Tetragonal ZnCdPb2O4 from first principles

ZnCdPb2O4 was built from CdSnO2 (P4mm; itself made from SnO by substitution) by replacing Sn by Pb, then replacing 50% of the Cd by Mg in an ordered pattern, then replacing Mg by Zn.

We optimised the atoms and lattice with plane-wave r2SCAN+rVV10 in our DFT code, keeping the symmetry. For comparison we relaxed it with rVV10 (our DFT code).

Computing times, on virtual CPUs of a shared Intel Xeon (Granite Rapids) server
Method | k-points | One run
r2SCAN+rVV10 (our DFT code) | 5×5×5 | 1.8 min on 8 CPUs
r2SCAN+rVV10 (VASP) | 5×5×5 | not given
rVV10 (our DFT code) | 5×5×5 | 2.3 min on 4 CPUs
One run is the wall time to compute the 24-atom cell from scratch, at fixed geometry with those k-points, plus any analysis of its bands, orbitals and charges, which differs between methods.

A machine-learned potential finds that this structure, once disturbed, distorts and gains at least 29 meV per atom. Spin-orbit coupling is left out of the properties listed below, though the crystal holds Pb.

{"space_group": "I4mm (No. 107)", "abc_angstrom": [5.737, 5.737, 25.099], "angles": [90, 90, 90], "sites": [["O", "8c", 0.2497, 0.2497, 0.0041], ["O", "8c", 0.2504, 0.2504, 0.1682], ["O", "8c", 0.2417, 0.2417, 0.3335], ["Zn", "4b", 0, 0.5, 0.0183], ["Zn", "2a", 0, 0, 0.3217], ["Cd", "2a", 0, 0, 0.806], ["Cd", "4b", 0, 0.5, 0.3623], ["Pb", "2a", 0, 0, 0.1218], ["Pb", "2a", 0, 0, 0.6215], ["Pb", "4b", 0, 0.5, 0.2145], ["Pb", "2a", 0, 0, 0.458], ["Pb", "2a", 0, 0, 0.9575]]}

Property | r2SCAN+rVV10 | rVV10
Band gap (eV) | 0.52 | 0.18
Formation energy (eV/atom) | −1.113 | −1.075
Volume per atom (Å³) | 17.21 | 18.08
Harmonic-mean electron mass (m_e) | 0.322 | n/a
Harmonic-mean hole mass (m_e) | 0.97 | n/a

In r2SCAN+rVV10 the gap is direct; the valence edge is mainly O p.